Relaxed structures: MnO2

Biaxial strain was applied to MnO2 in the (001) plane. Positive strain is tensile. The atoms and the rest of the lattice relaxed, so that the only stress is the imposed one.

MnO2 (P42nm), -1% biaxial strain in the (001) plane, spin-polarized, relaxed in PBE (VASP):
{"group": "P4_2nm", "cell": {"a": 4.394, "c": 2.892}, "sites": [["Mn", "2a", 0, 0, 0.9951], ["O", "4c", 0.1943, 0.8057, 0.5024]]}

MnO2 (P42nm), -2% biaxial strain in the (001) plane, spin-polarized, relaxed in PBE (VASP):
{"group": "P4_2nm", "cell": {"a": 4.35, "c": 2.916}, "sites": [["Mn", "2a", 0, 0, 0.9948], ["O", "4c", 0.1938, 0.8062, 0.5026]]}

MnO2 (P42nm), -3% biaxial strain in the (001) plane, spin-polarized, relaxed in PBE (VASP):
{"group": "P4_2nm", "cell": {"a": 4.305, "c": 2.94}, "sites": [["Mn", "2a", 0, 0, 0.9946], ["O", "4c", 0.1933, 0.8067, 0.5027]]}

MnO2 (P42nm), -3% biaxial strain in the (001) plane, other dimensions held, spin-polarized, relaxed in PBE (VASP):
{"group": "P4_2nm", "cell": {"a": 4.305, "c": 2.87}, "sites": [["Mn", "2a", 0, 0, 0.9947], ["O", "4c", 0.1949, 0.8051, 0.5027]]}
